Relaxed structures: Ga7AlP7As

In Ga7AlP7As, one P atom in 14 (site 1 of 7) was replaced by N, Ge or Sb. All runs used one cell of 32 atoms, in which the atoms and the lattice relaxed.

Ga7AlP7As (Cm), relaxed in r2SCAN:
{"group": "Cm", "cell": {"a": 25.402, "b": 3.877, "c": 6.715, "beta": 95.06}, "sites": [["Al", "2a", 0.4973, 0.5, 0.9993], ["As", "2a", 0.0936, 0, 0.0313], ["Ga", "2a", 0, 0.5, 0.5004], ["Ga", "2a", 0.126, 0, 0.3818], ["Ga", "2a", 0.1269, 0.5, 0.8689], ["Ga", "2a", 0.2495, 0.5, 0.25], ["Ga", "2a", 0.2512, 0, 0.7501], ["Ga", "2a", 0.3741, 0, 0.1263], ["Ga", "2a", 0.3748, 0.5, 0.6232], ["P", "2a", 0.0939, 0.5, 0.5311], ["P", "2a", 0.2192, 0, 0.4081], ["P", "2a", 0.2201, 0.5, 0.9049], ["P", "2a", 0.3429, 0.5, 0.2811], ["P", "2a", 0.3445, 0, 0.7812], ["P", "2a", 0.4675, 0, 0.1579], ["P", "2a", 0.4683, 0.5, 0.6544]]}

Ga7AlP7As (Cm), relaxed in PBEsol:
{"group": "Cm", "cell": {"a": 25.341, "b": 3.869, "c": 6.702, "beta": 95.06}, "sites": [["Al", "2a", 0.4971, 0.5, 0.9991], ["As", "2a", 0.0936, 0, 0.0313], ["Ga", "2a", 0.0001, 0.5, 0.5005], ["Ga", "2a", 0.1261, 0, 0.3821], ["Ga", "2a", 0.127, 0.5, 0.8686], ["Ga", "2a", 0.2494, 0.5, 0.25], ["Ga", "2a", 0.2514, 0, 0.7502], ["Ga", "2a", 0.374, 0, 0.1264], ["Ga", "2a", 0.3748, 0.5, 0.623], ["P", "2a", 0.0939, 0.5, 0.531], ["P", "2a", 0.2193, 0, 0.4083], ["P", "2a", 0.2202, 0.5, 0.9048], ["P", "2a", 0.3428, 0.5, 0.2811], ["P", "2a", 0.3446, 0, 0.7813], ["P", "2a", 0.4674, 0, 0.1584], ["P", "2a", 0.4683, 0.5, 0.6539]]}

Ga7AlP7As (started in Cm), relaxed in HSE06:
32
Lattice="-0.593 -3.883 6.7006 0.5925 -3.8837 -6.7011 12.7384 1.9425 -0.0003" pbc="T T T"
P 9.164 -1.941 -4.817
Ga 3.577 -3.883 -4.143
P 5.936 -3.883 -3.967
Ga 0.297 -5.825 -3.348
Ga 0.297 -1.942 -3.348
P 2.67 -1.942 -3.142
Ga 9.773 -1.941 -2.524
P 12.136 -1.941 -2.314
Ga 6.548 -3.883 -1.675
Ga 6.548 0 -1.674
P 8.905 -3.883 -1.466
P 8.905 0.001 -1.466
Ga 3.31 -5.825 -0.879
Ga 3.31 -1.941 -0.878
P 5.661 -5.825 -0.637
P 5.662 -1.941 -0.637
Al 12.668 -5.824 -0.007
Al 12.668 -1.941 -0.006
As 2.362 -3.883 0.209
As 2.362 0 0.209
Ga 9.458 -3.883 0.845
Ga 9.458 0.001 0.845
P 11.82 -3.883 1.055
P 11.82 0.001 1.055
Ga 6.21 -5.825 1.675
Ga 6.21 -1.941 1.675
P 8.571 -1.941 1.883
Ga 2.984 -3.883 2.558
P 5.344 -3.883 2.734
P 2.077 -1.941 3.559
Ga 9.18 -1.941 4.177
P 11.543 -1.941 4.387

N substituting for P (site 1 of 7) in Ga7AlP7As (Cm), 1 in 14, relaxed in r2SCAN:
32
Lattice="-0.5854 -3.8373 6.6218 0.5858 -3.8363 -6.6212 12.5374 1.9176 -0.0047" pbc="T T T"
P 9.026 -1.916 -4.758
Ga 3.413 -3.634 -3.991
P 5.777 -3.794 -3.895
Ga 0.302 -5.757 -3.295
Ga 0.602 -1.917 -3.281
N 2.633 -1.918 -3.102
Ga 9.683 -1.892 -2.508
P 12.036 -1.876 -2.309
Ga 6.494 -3.834 -1.653
Ga 6.446 -0.002 -1.658
P 8.775 -0.004 -1.454
P 8.849 -3.833 -1.447
Ga 3.175 -1.92 -1.111
Ga 3.239 -5.752 -0.875
P 5.51 -1.924 -0.688
P 5.58 -5.749 -0.634
Al 12.462 -5.749 -0.014
Al 12.479 -1.928 -0.011
As 2.336 -3.827 0.212
As 2.33 -0.008 0.208
Ga 9.289 -0.014 0.84
Ga 9.333 -3.825 0.87
P 11.623 -0.008 1.046
P 11.693 -3.833 1.101
Ga 5.952 -1.922 1.64
Ga 6.109 -5.753 1.655
P 8.339 -1.922 1.852
Ga 2.822 -4.041 2.629
P 5.176 -3.881 2.72
P 2.047 -1.92 3.505
Ga 9.065 -1.944 4.097
P 11.428 -1.963 4.304

N substituting for P (site 1 of 7) in Ga7AlP7As (Cm), 1 in 14, relaxed in PBEsol:
32
Lattice="-0.5844 -3.8298 6.6093 0.5848 -3.8285 -6.6086 12.5042 1.9138 -0.0059" pbc="T T T"
P 9 -1.913 -4.75
Ga 3.403 -3.623 -3.98
P 5.761 -3.786 -3.885
Ga 0.304 -5.746 -3.288
Ga 0.606 -1.913 -3.274
N 2.627 -1.915 -3.097
Ga 9.659 -1.887 -2.506
P 12.007 -1.87 -2.311
Ga 6.432 -0.001 -1.654
Ga 6.485 -3.826 -1.649
P 8.756 -0.003 -1.45
P 8.835 -3.825 -1.444
Ga 3.167 -1.916 -1.115
Ga 3.231 -5.739 -0.877
P 5.496 -1.921 -0.69
P 5.568 -5.736 -0.635
Al 12.423 -5.737 -0.016
Al 12.443 -1.926 -0.013
As 2.335 -3.815 0.214
As 2.327 -0.01 0.209
Ga 9.261 -0.016 0.84
Ga 9.305 -3.815 0.871
P 11.59 -0.009 1.047
P 11.658 -3.825 1.105
Ga 5.923 -1.918 1.636
Ga 6.089 -5.742 1.651
P 8.305 -1.919 1.847
Ga 2.813 -4.037 2.628
P 5.161 -3.874 2.717
P 2.046 -1.916 3.493
Ga 9.04 -1.941 4.085
P 11.397 -1.962 4.289

N substituting for P (site 1 of 7) in Ga7AlP7As (Cm), 1 in 14, relaxed in HSE06:
32
Lattice="-0.5868 -3.8418 6.631 0.5866 -3.8415 -6.6308 12.5717 1.9211 -0.0038" pbc="T T T"
P 9.052 -1.919 -4.764
Ga 3.419 -3.635 -3.995
P 5.79 -3.798 -3.9
Ga 0.303 -5.765 -3.3
Ga 0.61 -1.919 -3.285
N 2.641 -1.921 -3.106
Ga 9.71 -1.894 -2.51
P 12.07 -1.876 -2.31
Ga 6.511 -3.838 -1.655
Ga 6.462 -0.002 -1.66
P 8.797 -0.003 -1.455
P 8.872 -3.837 -1.448
Ga 3.179 -1.922 -1.116
Ga 3.246 -5.759 -0.877
P 5.521 -1.926 -0.689
P 5.593 -5.755 -0.635
Al 12.496 -5.754 -0.014
Al 12.513 -1.93 -0.011
As 2.339 -3.831 0.212
As 2.333 -0.008 0.209
Ga 9.318 -0.014 0.841
Ga 9.361 -3.828 0.872
P 11.659 -0.007 1.046
P 11.727 -3.836 1.102
Ga 5.968 -1.923 1.643
Ga 6.126 -5.76 1.658
P 8.362 -1.924 1.855
Ga 2.827 -4.05 2.635
P 5.188 -3.885 2.724
P 2.053 -1.922 3.509
Ga 9.091 -1.946 4.104
P 11.461 -1.966 4.312

Ge substituting for P (site 1 of 7) in Ga7AlP7As (Cm), 1 in 14, spin-polarized, relaxed in r2SCAN:
32
Lattice="-0.58 -3.8828 6.6587 0.5777 -3.8972 -6.6673 12.8109 1.9488 0.0344" pbc="T T T"
Ga 6.833 -1.95 -4.981
P 9.194 -1.949 -4.775
Ga 3.633 -3.928 -4.101
P 5.979 -3.911 -3.946
Ga 13.087 -3.889 -3.298
Ge 2.619 -1.953 -3.149
Ga 9.8 -1.957 -2.484
P 12.153 -1.954 -2.279
Ga 6.57 -3.895 -1.654
Ga 6.597 0.007 -1.645
P 8.912 -3.892 -1.446
P 8.952 0.003 -1.437
Ga 3.333 -5.836 -0.871
Ga 3.399 -1.936 -0.834
P 5.68 -5.837 -0.626
P 5.725 -1.942 -0.601
Al 12.731 -5.83 0.016
Al 12.724 -1.943 0.019
As 2.371 -3.887 0.212
As 2.372 -0.002 0.218
Ga 9.503 -3.891 0.844
Ga 9.524 0.009 0.865
P 11.85 -3.889 1.055
P 11.887 0.006 1.077
Ga 6.316 -1.938 1.693
P 8.657 -1.94 1.893
Ga 3.061 -3.849 2.57
P 5.41 -3.869 2.722
Ga 12.452 -3.883 3.352
P 2.09 -1.941 3.539
Ga 9.237 -1.924 4.186
P 11.586 -1.929 4.388

Ge substituting for P (site 1 of 7) in Ga7AlP7As (Cm), 1 in 14, spin-polarized, relaxed in PBEsol:
32
Lattice="-0.578 -3.8745 6.6414 0.5756 -3.8888 -6.6499 12.7865 1.9447 0.0361" pbc="T T T"
Ga 6.817 -1.946 -4.968
P 9.173 -1.945 -4.763
Ga 3.629 -3.92 -4.087
P 5.969 -3.903 -3.935
Ga 13.065 -3.88 -3.287
Ge 2.609 -1.949 -3.142
Ga 9.778 -1.954 -2.477
P 12.127 -1.951 -2.275
Ga 6.557 -3.887 -1.649
Ga 6.588 0.007 -1.639
P 8.894 -3.884 -1.441
P 8.938 0.004 -1.432
Ga 3.328 -5.824 -0.869
Ga 3.397 -1.932 -0.835
P 5.67 -5.825 -0.625
P 5.718 -1.937 -0.599
Al 12.705 -5.817 0.018
Al 12.698 -1.938 0.021
As 2.368 -3.877 0.214
As 2.369 -0.003 0.22
Ga 9.482 -3.884 0.842
Ga 9.505 0.01 0.865
P 11.824 -3.881 1.056
P 11.862 0.007 1.079
Ga 6.307 -1.934 1.69
P 8.643 -1.936 1.889
Ga 3.059 -3.841 2.567
P 5.402 -3.86 2.716
Ga 12.422 -3.875 3.346
P 2.085 -1.936 3.529
Ga 9.22 -1.919 4.177
P 11.563 -1.923 4.375

Sb substituting for P (site 1 of 7) in Ga7AlP7As (Cm), 1 in 14, relaxed in r2SCAN:
32
Lattice="-0.5949 -3.9075 6.7397 0.5949 -3.9072 -6.7395 12.8028 1.9537 0.001" pbc="T T T"
P 9.205 -1.955 -4.848
Ga 3.669 -4.025 -4.226
P 6.01 -3.933 -4.004
Sb 2.664 -1.954 -3.161
Ga 9.782 -1.971 -2.532
P 12.141 -1.979 -2.319
Ga 6.551 -3.91 -1.685
Ga 6.583 0.004 -1.681
P 8.898 -3.909 -1.478
P 8.948 0.002 -1.472
Ga 3.336 -5.862 -0.88
Ga 3.391 -1.952 -0.74
P 5.685 -5.864 -0.639
P 5.735 -1.95 -0.604
Al 12.737 -5.867 -0.001
Al 12.728 -1.948 -0.003
As 2.379 -3.909 0.212
As 2.38 0.002 0.211
Ga 9.485 -3.914 0.826
Ga 9.514 0.007 0.848
P 11.838 -3.911 1.028
P 11.883 0.003 1.061
Ga 6.243 -5.863 1.682
Ga 6.333 -1.952 1.694
P 8.672 -1.953 1.9
Ga 3.079 -3.791 2.517
P 5.426 -3.882 2.74
Ga 12.302 -3.908 3.355
Ga 12.502 0.001 3.365
P 2.093 -1.954 3.582
Ga 9.205 -1.936 4.218
P 11.559 -1.928 4.427

Sb substituting for P (site 1 of 7) in Ga7AlP7As (Cm), 1 in 14, relaxed in PBEsol:
32
Lattice="-0.5937 -3.899 6.7251 0.5936 -3.8986 -6.7249 12.7718 1.9495 0.0007" pbc="T T T"
P 9.18 -1.95 -4.838
Ga 3.662 -4.018 -4.215
P 5.997 -3.924 -3.995
Sb 2.655 -1.95 -3.155
Ga 9.756 -1.967 -2.528
P 12.11 -1.976 -2.317
Ga 6.534 -3.901 -1.682
Ga 6.57 0.004 -1.677
P 8.875 -3.9 -1.475
P 8.93 0.002 -1.469
Ga 3.33 -5.849 -0.88
Ga 3.387 -1.947 -0.739
P 5.674 -5.852 -0.638
P 5.726 -1.945 -0.603
Al 12.704 -5.854 -0.002
Al 12.694 -1.943 -0.004
As 2.374 -3.901 0.211
As 2.375 0.003 0.211
Ga 9.46 -3.907 0.823
Ga 9.489 0.008 0.847
P 11.807 -3.903 1.026
P 11.851 0.004 1.062
Ga 6.224 -5.85 1.678
Ga 6.32 -1.948 1.691
P 8.653 -1.949 1.896
Ga 3.074 -3.781 2.513
P 5.415 -3.873 2.735
Ga 12.268 -3.9 3.347
Ga 12.473 0.001 3.358
P 2.086 -1.95 3.575
Ga 9.182 -1.931 4.209
P 11.53 -1.922 4.415

Sb substituting for P (site 1 of 7) in Ga7AlP7As (Cm), 1 in 14, relaxed in HSE06:
32
Lattice="-0.5965 -3.9131 6.7502 0.596 -3.9136 -6.7505 12.8395 1.9576 0.0019" pbc="T T T"
P 9.233 -1.958 -4.855
Ga 3.679 -4.03 -4.232
P 6.027 -3.938 -4.011
Sb 2.67 -1.957 -3.166
Ga 9.811 -1.973 -2.535
P 12.176 -1.982 -2.32
Ga 6.569 -3.916 -1.688
Ga 6.602 0.004 -1.683
P 8.923 -3.915 -1.48
P 8.973 0.003 -1.474
Ga 3.343 -5.871 -0.882
Ga 3.399 -1.955 -0.742
P 5.701 -5.873 -0.639
P 5.75 -1.953 -0.605
Al 12.772 -5.875 -0.001
Al 12.764 -1.95 -0.003
As 2.382 -3.915 0.212
As 2.383 0.003 0.212
Ga 9.515 -3.92 0.827
Ga 9.543 0.008 0.849
P 11.875 -3.916 1.027
P 11.918 0.004 1.061
Ga 6.262 -5.871 1.685
Ga 6.352 -1.955 1.697
P 8.697 -1.955 1.904
Ga 3.087 -3.797 2.521
P 5.441 -3.888 2.744
Ga 12.339 -3.913 3.361
Ga 12.538 0.002 3.371
P 2.097 -1.957 3.588
Ga 9.232 -1.938 4.226
P 11.592 -1.93 4.436
